Relaxed structures: GaInNSb

Hydrostatic pressure was applied to GaInNSb. The atoms and the lattice relaxed at each pressure.

GaInNSb (P3m1), unstable to distortion according to a learned potential, relaxed in rVV10:
{"group": "P3m1", "cell": {"a": 3.311, "c": 26.71}, "sites": [["Ga", "1a", 0, 0, 0.2842], ["Ga", "1b", "1/3", "2/3", 0.1887], ["Ga", "1b", "1/3", "2/3", 0.5067], ["In", "1a", 0, 0, 0.6085], ["In", "1a", 0, 0, 0.9558], ["In", "1b", "1/3", "2/3", 0.7255], ["N", "1b", "1/3", "2/3", 0.642], ["N", "1c", "2/3", "1/3", 0.217], ["N", "1c", "2/3", "1/3", 0.5335], ["Sb", "1b", "1/3", "2/3", 0.0858], ["Sb", "1b", "1/3", "2/3", 0.4032], ["Sb", "1c", "2/3", "1/3", 0.8492]]}

GaInNSb (P3m1), at 0.5 GPa, relaxed in rVV10:
{"group": "P3m1", "cell": {"a": 3.303, "c": 26.529}, "sites": [["Ga", "1a", 0, 0, 0.2842], ["Ga", "1b", "1/3", "2/3", 0.1882], ["Ga", "1b", "1/3", "2/3", 0.5066], ["In", "1a", 0, 0, 0.6088], ["In", "1a", 0, 0, 0.9564], ["In", "1b", "1/3", "2/3", 0.7265], ["N", "1b", "1/3", "2/3", 0.6427], ["N", "1c", "2/3", "1/3", 0.2167], ["N", "1c", "2/3", "1/3", 0.5337], ["Sb", "1b", "1/3", "2/3", 0.0848], ["Sb", "1b", "1/3", "2/3", 0.4025], ["Sb", "1c", "2/3", "1/3", 0.849]]}

GaInNSb (P3m1), at 1 GPa, relaxed in rVV10:
{"group": "P3m1", "cell": {"a": 3.296, "c": 26.372}, "sites": [["Ga", "1a", 0, 0, 0.2844], ["Ga", "1b", "1/3", "2/3", 0.1879], ["Ga", "1b", "1/3", "2/3", 0.5063], ["In", "1a", 0, 0, 0.6089], ["In", "1a", 0, 0, 0.9569], ["In", "1b", "1/3", "2/3", 0.7274], ["N", "1b", "1/3", "2/3", 0.6432], ["N", "1c", "2/3", "1/3", 0.2165], ["N", "1c", "2/3", "1/3", 0.5337], ["Sb", "1b", "1/3", "2/3", 0.084], ["Sb", "1b", "1/3", "2/3", 0.4019], ["Sb", "1c", "2/3", "1/3", 0.8488]]}

GaInNSb (P3m1), at 1.5 GPa, relaxed in rVV10:
{"group": "P3m1", "cell": {"a": 3.289, "c": 26.232}, "sites": [["Ga", "1a", 0, 0, 0.2846], ["Ga", "1b", "1/3", "2/3", 0.1876], ["Ga", "1b", "1/3", "2/3", 0.5061], ["In", "1a", 0, 0, 0.609], ["In", "1a", 0, 0, 0.9574], ["In", "1b", "1/3", "2/3", 0.728], ["N", "1b", "1/3", "2/3", 0.6436], ["N", "1c", "2/3", "1/3", 0.2164], ["N", "1c", "2/3", "1/3", 0.5338], ["Sb", "1b", "1/3", "2/3", 0.0834], ["Sb", "1b", "1/3", "2/3", 0.4014], ["Sb", "1c", "2/3", "1/3", 0.8487]]}
